Crystal record: Hf3NiN (Cmcm)

The starting structure is a calculated one, made by putting other elements into a structure from the Materials Project or the Crystallography Open Database and relaxing it with the learned potential PET-OMat.

We optimised the atoms and lattice with plane-wave r2SCAN, keeping the symmetry. For comparison we relaxed it with the hybrid HSE06, PBEsol and the machine-learned potential PET-OMAD-S.

Computing times, on virtual CPUs of a shared AMD EPYC server
Method | k-points | One run
r2SCAN | 11×11×4 | 92 s on 2 CPUs
PBEsol | 11×11×4 | 1.8 min on 1 CPU
r2SCAN (second run) | 11×11×4 | 54 s on 2 CPUs
HSE06 | 10×10×4 | 58 s on 16 CPUs
PET-OMAD-S | n/a | under 1 s on 1 CPU
PBEsol+DMFT (w2dynamics) | 12×12×4 | not given
One run is the wall time to compute the 10-atom cell from scratch, at fixed geometry with those k-points, plus any analysis of its bands, orbitals and charges, which differs between methods. DMFT's k-points and times are for primitive cells, which can have fewer atoms, and one run covers its bands and all the iterations of its loop.

The properties listed below are for a state with no moment on Ni. HSE06 tends to make a metal's bands too wide and its moments too large, so a GGA is often nearer to measurement. The density of states is a broadened average over interpolated bands, and can be 20% or more from the value at the Fermi level itself.

data_Hf3NiN
_symmetry_space_group_name_H-M 'Cmcm'
_symmetry_Int_Tables_number 63
_cell_length_a 3.263
_cell_length_b 10.967
_cell_length_c 8.648
_cell_angle_alpha 90
_cell_angle_beta 90
_cell_angle_gamma 90
loop_
_atom_site_label
_atom_site_fract_x
_atom_site_fract_y
_atom_site_fract_z
N1 0 0 0
Ni1 0 0.2495 0.25
Hf1 0 0.0635 0.75
Hf2 0 0.633 0.0619

At 0 K, PBEsol finds no imaginary vibration at the zone centre.

Property | r2SCAN | HSE06 | PBEsol | PET-OMAD-S
Formation energy (eV/atom) | −1.080 | −1.028 | −1.071 | n/a
Volume per atom (Å³) | 15.47 | 15.56 | 15.16 | 15.23
Bulk modulus (GPa) | 184 | n/a | 186 | 164
Density of states at E_F (states/eV per atom) | 0.42 | 0.33 | 0.44 | n/a
Shear modulus (GPa) | 102 | n/a | 100 | 84
Debye temperature from elasticity (K) | 371 | n/a | 367 | 336
Highest phonon at Γ (cm⁻¹) | n/a | n/a | 521 | 519

It has no band gap in r2SCAN. It has none in HSE06 either. Dynamical mean-field theory (PBEsol+DMFT in w2dynamics; U = 8.9 eV and J = 0.93 eV on Ni d; a static U of 6 eV on N p) describes the paramagnet at 600 K. Such results depend on U and J, and some true Mott insulators stay metals. The paramagnet is a Fermi liquid. It has a mass enhancement of 1.1 and no large unscreened d moment.